MnGe4S5 (I4)

This crystal was built from MnGe4Se5 (I4) by replacing Se by S.

Method
PBEsol: plane-wave DFT (our DFT code), gave the structure
HSE06: hybrid DFT (VASP), at the PBEsol geometry
PET-OMat-S: machine-learned potential, relaxed for itself

Computing times, on virtual CPUs of a shared AMD EPYC server
Method | k-points | One run
PBEsol (our DFT code) | 5×5×5 | 56 s on 1 CPU
r2SCAN (our DFT code) | 5×5×5 | 46 s on 1 CPU
HSE06 (VASP) | 3×3×3 | not given
HISS (our DFT code) | 3×3×3 | 61 s on 2 CPUs
PET-OMat-S | n/a | under 1 s on 1 CPU
PBEsol+DMFT (w2dynamics) | 8×8×8 | not given
One run is the wall time to compute the 10-atom cell from scratch, at fixed geometry with those k-points, plus any analysis of its bands, orbitals and charges, which differs between methods. Semilocal runs correct the energies, forces and stresses of HISS (our DFT code) for a coarse k-mesh, and a single run's time leaves them out. DMFT's k-points and times are for primitive cells, which can have fewer atoms, and one run covers its bands and all the iterations of its loop.

The formation energy's elemental references include antiferromagnetic fcc Mn and the S8 molecule. Bulk MnGe4S5 was computed with parallel spins. At its relaxed geometry under PBEsol, the lower of two antiparallel starts ends about 65 meV per magnetic atom lower, so the moment, gap and stability given are not the ground state's.

Structure
The crystal is tetragonal (I4). Its primitive cell in extended XYZ format, in Å:
10
Lattice="-4.1819 4.1819 2.657 4.1819 -4.1819 2.657 4.1819 4.1819 -2.657" pbc="T T T"
Mn 0 0 5.308
Ge 2.485 0.87 2.672
Ge 5.052 1.697 0.015
Ge 1.697 3.312 0.015
Ge -0.87 2.485 2.672
S 0 0 2.58
S 2.409 0.805 -0.108
S 0.805 5.955 -0.108
S 1.773 3.377 2.549
S 3.377 -1.773 2.549

Properties
Property | PBEsol | HSE06 | PET-OMat-S
Band gap (eV) | 0.21 | 0.69 | n/a
Formation energy (eV/atom) | −0.314 | n/a | −0.278
Spin moment per atom (μB) | 0.50 | 0.50 | n/a
Volume per atom (Å³) | 18.59 | n/a | 20.31
Bulk modulus (GPa) | 56 | n/a | 33

The PBEsol gap is so narrow that the bands may be crossed or inverted. The hybrid HISS in our DFT code disagrees on the band gap, giving 1.81 eV. r2SCAN in our DFT code disagrees on the band gap, giving 1.08 eV. Dynamical mean-field theory (PBEsol+DMFT in w2dynamics; U = 6 eV and J = 0.76 eV on Mn d; a static U of 3 eV on S p) describes the paramagnet at 600 K. Such results depend on U and J, and a gap is typically 0.6 eV off. The paramagnet is an insulator, whose states are 9% Mn d just below the gap and 2% just above. It has a gap of about 0.7 eV and unscreened d moments of up to 4.7 μB.

Stability
At 0 K, PBEsol finds no imaginary vibration at the zone centre, though r2SCAN in our DFT code finds it unstable against strain.